Relaxed structures: Ca3Pt6PdB2

One point defect at a time was put into Ca3Pt6PdB2: B vacancy; Ca vacancy (20-fold site); Pt vacancy (12-fold site). The perfect cell has 36 atoms. Its lattice was held, and the atoms relaxed.

A neutral B vacancy in Ca3Pt6PdB2 (C2/m), 36-atom cell, relaxed in r2SCAN:
35
Lattice="2.7504 -1.588 -7.5781 0.0021 -9.5138 -0.0022 -8.2403 -4.7551 0.0022" pbc="T T T"
Ca -2.744 -11.035 -7.577
B -5.363 -9.448 -7.556
Ca -0.054 -6.375 -7.577
B -2.737 -4.901 -7.556
B -0.124 -9.441 -7.538
Pt -4.11 -13.486 -6.106
Pt -5.482 -11.102 -6.094
Pt 0.004 -11.098 -6.091
Pt 1.376 -8.724 -6.091
Pt -1.365 -3.97 -6.094
Pt 1.387 -3.967 -6.106
Pt -4.08 -8.702 -6.014
Pt -1.404 -8.702 -5.981
Pt -2.742 -6.385 -6.014
Ca -5.511 -6.331 -4.374
Ca -2.744 -11.123 -4.315
Ca 0.023 -6.331 -4.315
Pd -5.483 -12.675 -3.796
Pd -0.003 -3.183 -3.796
Pd -2.758 -7.92 -3.741
Ca -5.466 -9.496 -3.276
Ca -0.021 -9.501 -3.284
Ca -2.747 -4.787 -3.276
Pt -6.83 -7.109 -1.551
Pt -5.496 -4.799 -1.551
Pt -6.857 -11.9 -1.497
Pt -4.13 -11.903 -1.487
Pt -2.751 -9.501 -1.467
Pt -4.162 -7.109 -1.513
Pt -1.386 -7.136 -1.467
Pt 0.005 -4.74 -1.487
Pt -1.361 -2.381 -1.497
B -2.744 -11.104 -0.032
B 0.006 -6.341 -0.032
Ca -8.177 -4.791 -0.021

A neutral B vacancy in Ca3Pt6PdB2 (C2/m), 36-atom cell, relaxed in PBEsol:
35
Lattice="2.7337 -1.5783 -7.5318 0.0015 -9.4576 -0.002 -8.1913 -4.7275 0.002" pbc="T T T"
Ca -2.729 -10.978 -7.531
B -5.343 -9.399 -7.512
B -0.114 -9.391 -7.497
Ca -0.046 -6.333 -7.531
B -2.721 -4.859 -7.512
Pt -4.087 -13.405 -6.058
Pt 1.376 -3.943 -6.058
Pt -5.452 -11.038 -6.045
Pt 0.004 -11.034 -6.046
Pt 1.368 -8.672 -6.046
Pt -4.054 -8.649 -5.991
Pt -1.399 -8.649 -5.958
Pt -2.726 -6.349 -5.991
Pt -1.357 -3.945 -6.045
Ca -2.728 -11.05 -4.29
Ca -5.473 -6.297 -4.341
Ca 0.016 -6.297 -4.29
Pd -5.452 -12.609 -3.769
Pd 0.004 -3.159 -3.769
Pd -2.746 -7.871 -3.725
Ca -5.437 -9.442 -3.257
Ca -0.018 -9.446 -3.263
Ca -2.731 -4.756 -3.257
Pt -6.816 -11.83 -1.492
Pt -4.106 -11.833 -1.484
Pt -2.735 -9.444 -1.467
Pt -6.79 -7.068 -1.536
Pt -4.137 -7.068 -1.503
Pt -1.379 -7.095 -1.467
Pt -5.464 -4.77 -1.536
Pt 0.004 -4.712 -1.484
Pt -1.353 -2.368 -1.492
B -2.728 -11.038 -0.027
B 0.005 -6.304 -0.027
Ca -8.137 -4.759 -0.018

A neutral Ca vacancy (20-fold site) in Ca3Pt6PdB2 (C2/m), 36-atom cell, relaxed in r2SCAN:
{"group": "C2/m", "cell": {"a": 9.518, "b": 16.476, "c": 8.217, "beta": 112.76}, "sites": [["B", "4i", 0.1668, 0.5, 0.002], ["B", "8j", 0.1678, 0.166, 0.0025], ["Ca", "4g", 0, 0.3331, 0], ["Ca", "4i", 0.1178, 0, 0.3704], ["Ca", "8j", 0.1472, 0.3369, 0.4312], ["Pd", "2d", 0, 0.5, 0.5], ["Pd", "4h", 0, 0.1658, 0.5], ["Pt", "4i", 0.066, 0.5, 0.1992], ["Pt", "8j", 0.0645, 0.168, 0.1952], ["Pt", "8j", 0.1834, 0.2501, 0.801], ["Pt", "8j", 0.1835, 0.4166, 0.8041], ["Pt", "8j", 0.1873, 0.0842, 0.8052]]}

A neutral Ca vacancy (20-fold site) in Ca3Pt6PdB2 (C2/m), 36-atom cell, relaxed in PBEsol:
{"group": "C2/m", "cell": {"a": 9.46, "b": 16.379, "c": 8.167, "beta": 112.76}, "sites": [["B", "4i", 0.1669, 0.5, 0.0019], ["B", "8j", 0.1676, 0.1659, 0.0021], ["Ca", "4g", 0, 0.3332, 0], ["Ca", "4i", 0.1202, 0, 0.3754], ["Ca", "8j", 0.1467, 0.3364, 0.4308], ["Pd", "2d", 0, 0.5, 0.5], ["Pd", "4h", 0, 0.1659, 0.5], ["Pt", "4i", 0.0663, 0.5, 0.2001], ["Pt", "8j", 0.0648, 0.1678, 0.1962], ["Pt", "8j", 0.1831, 0.25, 0.8004], ["Pt", "8j", 0.1833, 0.4167, 0.8033], ["Pt", "8j", 0.1864, 0.0841, 0.8037]]}

A neutral Pt vacancy (12-fold site) in Ca3Pt6PdB2 (C2/m), 36-atom cell, relaxed in r2SCAN:
35
Lattice="2.7504 -1.588 -7.5781 0.0021 -9.5138 -0.0022 -8.2403 -4.7551 0.0022" pbc="T T T"
B -5.477 -9.518 -7.553
B 0.024 -9.526 -7.557
B -2.734 -4.767 -7.553
Ca -2.719 -11.067 -7.549
Ca -0.013 -6.381 -7.549
Pt -4.093 -13.446 -6.08
Pt -5.488 -11.107 -6.074
Pt -0.001 -11.071 -6.116
Pt -4.062 -8.711 -6.105
Pt 1.349 -8.733 -6.116
Pt -2.725 -6.396 -6.105
Pt -1.364 -3.963 -6.074
Pt 1.36 -4.002 -6.08
Ca -2.775 -11.122 -4.29
Ca -5.516 -6.328 -4.32
Ca 0.007 -6.305 -4.29
Pd -5.522 -12.703 -3.799
Pd -2.776 -7.91 -3.824
Pd 0.002 -3.135 -3.799
Ca 0.003 -9.514 -3.267
Ca -5.489 -9.515 -3.24
Ca -2.742 -4.758 -3.24
Pt -6.866 -11.904 -1.489
Pt -4.122 -11.894 -1.503
Pt -2.75 -9.508 -1.52
Pt -6.859 -7.147 -1.501
Pt -1.379 -7.133 -1.52
Pt -5.478 -4.755 -1.501
Pt 0.001 -4.752 -1.503
Pt -1.362 -2.37 -1.489
Pt -4.109 -7.14 -1.409
B -2.753 -11.101 -0.035
B -5.492 -6.342 -0.022
B -0.001 -6.335 -0.035
Ca -8.233 -4.759 -0.01

A neutral Pt vacancy (12-fold site) in Ca3Pt6PdB2 (C2/m), 36-atom cell, relaxed in PBEsol:
35
Lattice="2.7337 -1.5783 -7.5318 0.0015 -9.4576 -0.002 -8.1913 -4.7275 0.002" pbc="T T T"
Ca -2.706 -11.007 -7.508
B -5.444 -9.462 -7.509
B 0.012 -9.464 -7.51
Ca -0.011 -6.338 -7.508
B -2.718 -4.739 -7.509
Pt -0.001 -11.008 -6.072
Pt -4.035 -8.662 -6.059
Pt 1.343 -8.68 -6.072
Pt -2.706 -6.36 -6.059
Pt -4.071 -13.371 -6.037
Pt -5.456 -11.043 -6.031
Pt 1.354 -3.974 -6.037
Pt -1.354 -3.939 -6.031
Ca -2.758 -11.054 -4.266
Ca -5.481 -6.292 -4.296
Ca 0.005 -6.269 -4.266
Pd -5.49 -12.63 -3.775
Pd -2.76 -7.863 -3.799
Pd 0.003 -3.116 -3.775
Ca -5.458 -9.459 -3.222
Ca 0.003 -9.458 -3.247
Ca -2.727 -4.729 -3.222
Pt -6.826 -11.834 -1.487
Pt -4.099 -11.824 -1.5
Pt -2.736 -9.449 -1.513
Pt -6.82 -7.104 -1.495
Pt -1.375 -7.091 -1.513
Pt -5.447 -4.727 -1.495
Pt 0.001 -4.723 -1.5
Pt -1.354 -2.356 -1.487
Pt -4.086 -7.097 -1.418
B -2.736 -11.034 -0.03
B -5.452 -6.309 -0.016
B -0.002 -6.299 -0.03
Ca -8.185 -4.731 -0.008
